Relaxed structures: Co9ZnGa2

Hydrostatic pressure was applied to Co9ZnGa2. The atoms and the lattice relaxed at each pressure.

Co9ZnGa2 (P4/mmm), spin-polarized, relaxed in GAM (VASP):
{"group": "P4/mmm", "cell": {"a": 3.612, "c": 10.814}, "sites": [["Co", "1a", 0, 0, 0], ["Co", "2e", 0, 0.5, 0.5], ["Co", "2g", 0, 0, 0.3338], ["Co", "4i", 0, 0.5, 0.1663], ["Ga", "2h", 0.5, 0.5, 0.3336], ["Zn", "1c", 0.5, 0.5, 0]]}

Co9ZnGa2 (P4/mmm), at 4 GPa, spin-polarized, relaxed in PBEsol (VASP):
{"group": "P4/mmm", "cell": {"a": 3.514, "c": 10.523}, "sites": [["Co", "1a", 0, 0, 0], ["Co", "2e", 0, 0.5, 0.5], ["Co", "2g", 0, 0, 0.3337], ["Co", "4i", 0, 0.5, 0.1657], ["Ga", "2h", 0.5, 0.5, 0.3334], ["Zn", "1c", 0.5, 0.5, 0]]}

Co9ZnGa2 (P4/mmm), at 4 GPa, spin-polarized, relaxed in GAM (VASP):
{"group": "P4/mmm", "cell": {"a": 3.58, "c": 10.73}, "sites": [["Co", "1a", 0, 0, 0], ["Co", "2e", 0, 0.5, 0.5], ["Co", "2g", 0, 0, 0.3335], ["Co", "4i", 0, 0.5, 0.1662], ["Ga", "2h", 0.5, 0.5, 0.3336], ["Zn", "1c", 0.5, 0.5, 0]]}

Co9ZnGa2 (P4/mmm), at 8 GPa, spin-polarized, relaxed in PBEsol (VASP):
{"group": "P4/mmm", "cell": {"a": 3.494, "c": 10.463}, "sites": [["Co", "1a", 0, 0, 0], ["Co", "2e", 0, 0.5, 0.5], ["Co", "2g", 0, 0, 0.3337], ["Co", "4i", 0, 0.5, 0.1657], ["Ga", "2h", 0.5, 0.5, 0.3334], ["Zn", "1c", 0.5, 0.5, 0]]}

Co9ZnGa2 (P4/mmm), at 8 GPa, spin-polarized, relaxed in GAM (VASP):
{"group": "P4/mmm", "cell": {"a": 3.554, "c": 10.645}, "sites": [["Co", "1a", 0, 0, 0], ["Co", "2e", 0, 0.5, 0.5], ["Co", "2g", 0, 0, 0.3336], ["Co", "4i", 0, 0.5, 0.166], ["Ga", "2h", 0.5, 0.5, 0.3334], ["Zn", "1c", 0.5, 0.5, 0]]}

Co9ZnGa2 (P4/mmm), at 12 GPa, spin-polarized, relaxed in PBEsol (VASP):
{"group": "P4/mmm", "cell": {"a": 3.476, "c": 10.408}, "sites": [["Co", "1a", 0, 0, 0], ["Co", "2e", 0, 0.5, 0.5], ["Co", "2g", 0, 0, 0.3336], ["Co", "4i", 0, 0.5, 0.1657], ["Ga", "2h", 0.5, 0.5, 0.3333], ["Zn", "1c", 0.5, 0.5, 0]]}

Co9ZnGa2 (P4/mmm), at 12 GPa, spin-polarized, relaxed in GAM (VASP):
{"group": "P4/mmm", "cell": {"a": 3.531, "c": 10.574}, "sites": [["Co", "1a", 0, 0, 0], ["Co", "2e", 0, 0.5, 0.5], ["Co", "2g", 0, 0, 0.3335], ["Co", "4i", 0, 0.5, 0.1659], ["Ga", "2h", 0.5, 0.5, 0.3333], ["Zn", "1c", 0.5, 0.5, 0]]}
